Relaxed structures: CdGeAs2

The amount of Ru in CdGeAs2 was varied, by putting it in place of one Ge atom in cells of 40 and 16 atoms. In each cell the atoms and the lattice relaxed.

CdGeAs2 (I-42d), relaxed in HSE06:
{"group": "I-42d", "cell": {"a": 5.985, "c": 11.315}, "sites": [["As", "8d", 0.2207, 0.25, 0.625], ["Cd", "4a", 0, 0, 0], ["Ge", "4b", 0, 0, 0.5]]}

Ru substituting for Ge in CdGeAs2 (I-42d), 10% Ru, relaxed in HSE06:
{"group": "I-4", "cell": {"a": 13.34, "c": 11.329}, "sites": [["As", "8g", 0.0356, 0.3606, 0.1299], ["As", "8g", 0.0451, 0.8389, 0.8748], ["As", "8g", 0.055, 0.8612, 0.3742], ["As", "8g", 0.0614, 0.3438, 0.6249], ["As", "8g", 0.2378, 0.7571, 0.1232], ["Cd", "2a", 0, 0, 0], ["Cd", "2d", 0, 0.5, 0.75], ["Cd", "8g", 0.0999, 0.6989, 0.4984], ["Cd", "8g", 0.102, 0.2018, 0.2503], ["Ge", "2b", 0, 0, 0.5], ["Ge", "8g", 0.0987, 0.6996, 0.9995], ["Ge", "8g", 0.0993, 0.1994, 0.7501], ["Ru", "2c", 0, 0.5, 0.25]]}

Ru substituting for Ge in CdGeAs2 (I-42d), 10% Ru, relaxed in PBEsol:
{"group": "I-4", "cell": {"a": 13.242, "c": 11.331}, "sites": [["As", "8g", 0.0378, 0.361, 0.131], ["As", "8g", 0.046, 0.8408, 0.8746], ["As", "8g", 0.0539, 0.8595, 0.3741], ["As", "8g", 0.0597, 0.3446, 0.6245], ["As", "8g", 0.2385, 0.7564, 0.123], ["Cd", "2a", 0, 0, 0], ["Cd", "2d", 0, 0.5, 0.75], ["Cd", "8g", 0.1004, 0.6993, 0.499], ["Cd", "8g", 0.1025, 0.2021, 0.2503], ["Ge", "2b", 0, 0, 0.5], ["Ge", "8g", 0.0975, 0.6995, 0.9996], ["Ge", "8g", 0.0992, 0.1992, 0.7498], ["Ru", "2c", 0, 0.5, 0.25]]}

Ru substituting for Ge in CdGeAs2 (I-42d), 10% Ru, relaxed in r2SCAN:
{"group": "I-4", "cell": {"a": 13.331, "c": 11.319}, "sites": [["As", "8g", 0.0363, 0.3606, 0.13], ["As", "8g", 0.0452, 0.8395, 0.8745], ["As", "8g", 0.0549, 0.8608, 0.3743], ["As", "8g", 0.0612, 0.3439, 0.6249], ["As", "8g", 0.2377, 0.7569, 0.1231], ["Cd", "2a", 0, 0, 0], ["Cd", "2d", 0, 0.5, 0.75], ["Cd", "8g", 0.1001, 0.6989, 0.4989], ["Cd", "8g", 0.102, 0.2019, 0.2503], ["Ge", "2b", 0, 0, 0.5], ["Ge", "8g", 0.0983, 0.6998, 0.9993], ["Ge", "8g", 0.0994, 0.1993, 0.75], ["Ru", "2c", 0, 0.5, 0.25]]}

Ru substituting for Ge in CdGeAs2 (I-42d), 10% Ru, relaxed in r2SCAN+rVV10:
{"group": "I-4", "cell": {"a": 13.277, "c": 11.261}, "sites": [["As", "8g", 0.0364, 0.3604, 0.1299], ["As", "8g", 0.0452, 0.8396, 0.8744], ["As", "8g", 0.0548, 0.8606, 0.3744], ["As", "8g", 0.0612, 0.344, 0.6248], ["As", "8g", 0.2377, 0.7568, 0.1231], ["Cd", "2a", 0, 0, 0], ["Cd", "2d", 0, 0.5, 0.75], ["Cd", "8g", 0.1002, 0.6988, 0.499], ["Cd", "8g", 0.1019, 0.202, 0.2502], ["Ge", "2b", 0, 0, 0.5], ["Ge", "8g", 0.0982, 0.6999, 0.9992], ["Ge", "8g", 0.0995, 0.1993, 0.7499], ["Ru", "2c", 0, 0.5, 0.25]]}

Ru substituting for Ge in CdGeAs2 (I-42d), 25% Ru, relaxed in HSE06:
16
Lattice="-2.9758 -2.9715 5.645 2.9758 2.9715 5.645 -5.9641 5.9556 0" pbc="T T T"
As -4.315 4.473 1.402
As -1.74 1.45 1.462
Ru -2.979 0.003 2.84
Cd -5.961 2.981 2.84
As -1.529 -1.256 4.202
As -4.429 1.262 4.202
As -1.496 4.635 4.223
As -4.474 7.27 4.223
Cd -2.997 -2.944 5.646
Ge 0.001 0.005 5.644
Cd -2.961 2.95 5.646
Ge -0.008 5.944 5.644
As -4.631 4.461 7.047
As -1.242 1.528 7.107
Cd -2.979 0.003 8.447
Ge -5.961 2.981 8.457

Ru substituting for Ge in CdGeAs2 (I-42d), 25% Ru, relaxed in PBEsol:
16
Lattice="-2.954 -2.9525 5.6381 2.954 2.9525 5.6381 -5.9157 5.9129 0" pbc="T T T"
As -4.297 4.434 1.41
As -1.698 1.426 1.461
Ru -2.956 0.002 2.818
Cd -5.914 2.958 2.85
Ge -2.96 5.911 2.819
As -1.541 -1.262 4.18
As -4.371 1.266 4.18
As -1.477 4.581 4.227
As -4.443 7.241 4.227
Cd -2.961 -2.932 5.639
Ge -5.897 0.004 5.636
Ge -0.014 0 5.636
Cd -2.951 2.936 5.639
As -4.576 4.435 7.048
As -1.26 1.531 7.099
Cd -2.956 0.002 8.428

Ru substituting for Ge in CdGeAs2 (I-42d), 25% Ru, relaxed in r2SCAN:
16
Lattice="-2.9742 -2.9714 5.6422 2.9742 2.9714 5.6422 -5.9577 5.9522 0" pbc="T T T"
As -4.313 4.469 1.406
As -1.729 1.446 1.459
Ru -2.976 0.002 2.831
Cd -5.955 2.978 2.844
As -1.535 -1.261 4.196
As -4.418 1.266 4.196
As -1.491 4.631 4.225
As -4.472 7.269 4.225
Cd -2.991 -2.946 5.642
Ge -5.949 0.004 5.64
Ge -0.004 0.001 5.64
Cd -2.962 2.951 5.642
As -4.624 4.46 7.048
As -1.25 1.53 7.101
Cd -2.976 0.002 8.437
Ge -5.955 2.978 8.458

Ru substituting for Ge in CdGeAs2 (I-42d), 25% Ru, relaxed in r2SCAN+rVV10:
16
Lattice="-2.9625 -2.9597 5.6122 2.9625 2.9597 5.6122 -5.9336 5.9281 0" pbc="T T T"
As -1.721 1.444 1.448
As -4.3 4.45 1.4
Ru -2.965 0.002 2.815
Cd -5.931 2.966 2.836
As -1.529 -1.259 4.177
As -4.401 1.263 4.177
As -1.484 4.609 4.201
As -4.454 7.243 4.201
Cd -2.98 -2.934 5.613
Ge 0 -0.001 5.61
Cd -2.949 2.938 5.613
As -4.6 4.442 7.012
As -1.246 1.52 7.06
Cd -2.965 0.002 8.386
Ge -5.931 2.966 8.412
Ge -2.967 2.965 11.222
